HfZrTi2Te8 (C2/m)

HfZrTi2Te8 was modelled from ZrTiTe4 (P2/m) by replacing 50% of the Zr by Hf in an ordered pattern.

Method
r2SCAN+D3(BJ): meta-GGA DFT (VASP), gave the structure
HSE06+D3(BJ): hybrid DFT (VASP), at the r2SCAN+D3(BJ) geometry
rev-vdW-DF2: plane-wave DFT (VASP), relaxed for itself

Computing times, on virtual CPUs of a shared Intel Xeon server
Method | k-points | One run
r2SCAN+D3(BJ) (VASP) | 5×5×5 | not given
r2SCAN+D3(BJ) (GPAW) | 5×5×5 | 6.2 min on 8 CPUs
rev-vdW-DF2 (VASP) | 5×5×5 | not given
MS-B86bl (VASP) | 5×5×5 | not given
HSE06+D3(BJ) (VASP) | 6×6×6 | not given
One run is the wall time to compute the 12-atom cell from scratch, at fixed geometry with those k-points, plus any analysis of its bands, orbitals and charges, which differs between methods. HSE06+D3(BJ) (VASP) takes its exact exchange from every second k-point along each axis.

HSE06+D3(BJ) tends to make a metal's bands too wide and its moments too large, so a GGA is often nearer to measurement. The density of states is a broadened average over interpolated bands, and can be 20% or more from the value at the Fermi level itself. The k-mesh alone can make changes of about 3% in the density of states, so its trend here is hardly resolved.

Properties
Property | r2SCAN+D3(BJ) | HSE06+D3(BJ) | rev-vdW-DF2
Formation energy (eV/atom) | −0.914 | n/a | −0.777
Volume per atom (Å³) | 28.86 | n/a | 28.13
Density of states within 0.4 eV of E_F (states/eV per atom) | 0.35 | 0.23 | 0.44

It has no band gap in r2SCAN+D3(BJ), and the states at the Fermi level are mainly Ti d and Te p. It has none in HSE06+D3(BJ) either. With 7×7×7 k-points in place of 5×5×5, r2SCAN+D3(BJ) gives a density of states within 0.4 eV of E_F of 0.39 states/eV per atom.

Structure
data_HfZrTi2Te8
_symmetry_space_group_name_H-M 'C2/m'
_symmetry_Int_Tables_number 12
_cell_length_a 13.266
_cell_length_b 7.76
_cell_length_c 9.445
_cell_angle_alpha 90
_cell_angle_beta 134.58
_cell_angle_gamma 90
loop_
_atom_site_label
_atom_site_fract_x
_atom_site_fract_y
_atom_site_fract_z
Ti1 0.25 0.25 0.5
Hf1 0 0 0
Zr1 0 0.5 0
Te1 0.298 0 0.3409
Te2 0.1998 0 0.6563
Te3 0.4556 0.252 0.1756